SrMnOsO4 (I4mm)

SrMnOsO4 was derived from SrCaRuO4 (I4mm; itself made from Sr2RuO4 by substitution) by replacing Ca by Zn, then replacing Ru by Os, then replacing Zn by Mn.

Structure relaxed by PBEsol in a DFT program. Relaxed separately: the machine-learned potential MACE-MPA-0 and r2SCAN.

Computing times, on virtual CPUs of a shared Intel Xeon (Granite Rapids) server
Method | k-points | One run
PBEsol | 10×10×10 | 3.9 min on 1 CPU
r2SCAN | 10×10×10 | 85 s on 12 CPUs
MACE-MPA-0 | n/a | under 1 s on 1 CPU
One run is the wall time to compute the 7-atom cell from scratch, at fixed geometry with those k-points, plus any analysis of its bands, orbitals and charges, which differs between methods.

A machine-learned potential finds that this structure, once disturbed, distorts and gains at least 94 meV per atom. The density of states is a broadened average over interpolated bands, and can be 20% or more from the value at the Fermi level itself. PBEsol often misses the gap of magnetic compounds like this one. The formation energy's elemental references include antiferromagnetic fcc Mn. Bulk SrMnOsO4 was computed with parallel spins. At its relaxed geometry under PBEsol, the lower of two antiparallel starts ends within 15 meV per magnetic atom, so the true order is left open.

data_SrMnOsO4
_symmetry_space_group_name_H-M 'I4mm'
_symmetry_Int_Tables_number 107
_cell_length_a 3.823
_cell_length_b 3.823
_cell_length_c 12.081
_cell_angle_alpha 90
_cell_angle_beta 90
_cell_angle_gamma 90
loop_
_atom_site_label
_atom_site_fract_x
_atom_site_fract_y
_atom_site_fract_z
O1 0 0 0.1779
O2 0 0 0.8381
O3 0 0.5 0.498
Mn1 0 0 0.3384
Sr1 0 0 0.6492
Os1 0 0 0.0003

At 0 K, MACE-MPA-0 finds it unstable, with imaginary vibration at the zone centre (down to 174i cm⁻¹).

Method | Formation energy (eV/atom) | Spin moment per atom (μB) | Volume per atom (Å³) | Density of states at E_F (states/eV per atom)
PBEsol | −1.417 | 0.70 | 12.61 | 0.39
MACE-MPA-0 | n/a | n/a | 13.12 | n/a
r2SCAN | n/a | 0.76 | 12.80 | 0.36

It has no band gap in PBEsol, and the states at the Fermi level are mainly Os d and O p. The hybrid HSE06 in a DFT program has no result, as its electronic state failed the program's own checks.